TiV3Mn4 (C2/m)

TiV3Mn4 was built from TiV3Mn4 (Pmmm) by rearranging the Ti and V atoms into a pattern of space group C2/m.

Structure relaxed by PBEsol in the program Quantum ESPRESSO. Also run on that structure: MS-B86bl (VASP). Relaxed separately: the machine-learned potential PET-OMat-S.

Computing times, on virtual CPUs of a shared Intel Xeon server
Method | k-points | One run
PBEsol (Quantum ESPRESSO) | 6×6×6 | 36 min on 16 CPUs
r2SCAN (VASP) | 6×6×6 | not given
MS-B86bl (VASP) | 6×6×6 | not given
PET-OMat-S | n/a | under 1 s on 1 CPU
One run is the wall time to compute the 16-atom cell from scratch, at fixed geometry with those k-points, plus any analysis of its bands, orbitals and charges, which differs between methods.

The formation energy's elemental references include antiferromagnetic fcc Mn. MS-B86bl is a meta-GGA “made simple”, meant for molecules on metals. The density of states is a broadened average over interpolated bands, and can be 20% or more from the value at the Fermi level itself. The spins were started parallel, and another order may lie lower.

Monoclinic, C2/m (No. 12), with a = 8.114 Å, b = 5.720 Å, c = 9.035 Å, β = 116.7°
Ti 4i (0.438, 0, 0.126)
V 4i (0.061, 0, 0.874), 4i (0.186, 0, 0.623), 4i (0.312, 0, 0.376)
Mn 8j (0.190, 0.247, 0.129), 8j (0.065, 0.248, 0.379)

Formation energy (eV/atom): PBEsol gives −0.326, PET-OMat-S gives −0.317
Spin moment per atom (μB): PBEsol gives 0.05, MS-B86bl gives 0.05
Volume per atom (Å³): PBEsol gives 11.71, PET-OMat-S gives 12.18
Bulk modulus (GPa): PET-OMat-S gives 206
Density of states within 0.4 eV of E_F (states/eV per atom): PBEsol gives 0.59, MS-B86bl gives 0.48

It has no band gap in PBEsol, and the states at the Fermi level are mainly Mn d.

At 0 K, PET-OMat-S finds no imaginary vibration in a supercell of 64 atoms.